Orthorhombic MnReAl10 from first principles

MnReAl10 was derived from MnAl5 (P-62m) by replacing 50% of the Mn by Re in an ordered pattern.

How was it computed?
The geometry is from r2SCAN (our DFT code, 500 eV cutoff) under symmetry constraints. Values from PBEsol (our DFT code), the machine-learned potential PET-OMat-S and the hybrid HSE06 (our DFT code) follow a separate relaxation.

Computing times, on virtual CPUs of a shared AMD EPYC server
Method | k-points | One run
r2SCAN (our DFT code) | 7×7×7 | 90 s on 1 CPU
r2SCAN (VASP) | 7×7×7 | not given
PBEsol (our DFT code) | 7×7×7 | 48 s on 1 CPU
r2SCAN+rVV10 (our DFT code) | 7×7×7 | 58 s on 1 CPU
HSE06 (our DFT code) | 7×7×7 | 94 s on 6 CPUs
PET-OMat-S | n/a | under 1 s on 1 CPU
PBEsol+DMFT (w2dynamics) | 8×8×8 | not given
One run is the wall time to compute the 12-atom cell from scratch, at fixed geometry with those k-points, plus any analysis of its bands, orbitals and charges, which differs between methods. DMFT's k-points and times are for primitive cells, which can have fewer atoms, and one run covers its bands and all the iterations of its loop.

The properties listed below are for a state with no moment on Mn. The formation energy's elemental references include antiferromagnetic fcc Mn.

What does the calculation predict?
Property | r2SCAN | PBEsol | PET-OMat-S | HSE06
Formation energy (eV/atom) | −0.159 | −0.164 | −0.179 | −0.037
Volume per atom (Å³) | 14.41 | 14.46 | 14.88 | 14.40
Bulk modulus (GPa) | n/a | 129 | 125 | 136
Shear modulus (GPa) | n/a | 70 | 77 | 77
Debye temperature from elasticity (K) | n/a | 515 | 542 | 538

It has no band gap in r2SCAN. The hybrid PBE0+SOC in our DFT code has no result, as it ends with partly filled bands, in which exact exchange at long range can trap a run. Dynamical mean-field theory (PBEsol+DMFT in w2dynamics; U = 6 eV and J = 0.76 eV on Mn d) describes the paramagnet at 600 K. Such results depend on U and J. The paramagnet is a Fermi liquid. It has a mass enhancement of 1.2 and no large unscreened d moment.

What is known of its stability?
At 0 K, r2SCAN finds no imaginary vibration at the zone centre. Its r2SCAN energy of mixing from MnAl5 and ReAl5 in the P-62m structure is +4 meV/atom.

Where are the atoms?
data_MnReAl10
_symmetry_space_group_name_H-M 'Imm2'
_symmetry_Int_Tables_number 44
_cell_length_a 8.126
_cell_length_b 9.07
_cell_length_c 4.691
_cell_angle_alpha 90
_cell_angle_beta 90
_cell_angle_gamma 90
loop_
_atom_site_label
_atom_site_fract_x
_atom_site_fract_y
_atom_site_fract_z
Al1 0.3358 0 0.0001
Al2 0.1693 0 0.4997
Al3 0 0.2531 0.6833
Al4 0.1584 0.2523 0.1588
Re1 0 0 0.0004
Mn1 0.5 0 0.4985